Relaxed structures: CuRhO2

Biaxial strain was applied to CuRhO2 in the (0001) plane. Positive strain is tensile. The atoms and the rest of the lattice relaxed, so that the only stress is the imposed one.

CuRhO2 (R-3m), -1.5% biaxial strain in the (0001) plane, relaxed in PBEsol (VASP):
{"group": "R-3m", "cell": {"a": 3.024, "c": 17.158}, "sites": [["Cu", "3a", 0, 0, 0], ["O", "6c", 0, 0, 0.1067], ["Rh", "3b", 0, 0, 0.5]]}

CuRhO2 (R-3m), +1.5% biaxial strain in the (0001) plane, relaxed in PBEsol (VASP):
{"group": "R-3m", "cell": {"a": 3.117, "c": 16.748}, "sites": [["Cu", "3a", 0, 0, 0], ["O", "6c", 0, 0, 0.1088], ["Rh", "3b", 0, 0, 0.5]]}

CuRhO2 (R-3m), +3% biaxial strain in the (0001) plane, relaxed in PBEsol (VASP):
{"group": "R-3m", "cell": {"a": 3.163, "c": 16.55}, "sites": [["Cu", "3a", 0, 0, 0], ["O", "6c", 0, 0, 0.1099], ["Rh", "3b", 0, 0, 0.5]]}

CuRhO2 (R-3m), +3% biaxial strain in the (0001) plane, other dimensions held, relaxed in PBEsol (VASP):
{"group": "R-3m", "cell": {"a": 3.163, "c": 16.95}, "sites": [["Cu", "3a", 0, 0, 0], ["O", "6c", 0, 0, 0.1092], ["Rh", "3b", 0, 0, 0.5]]}
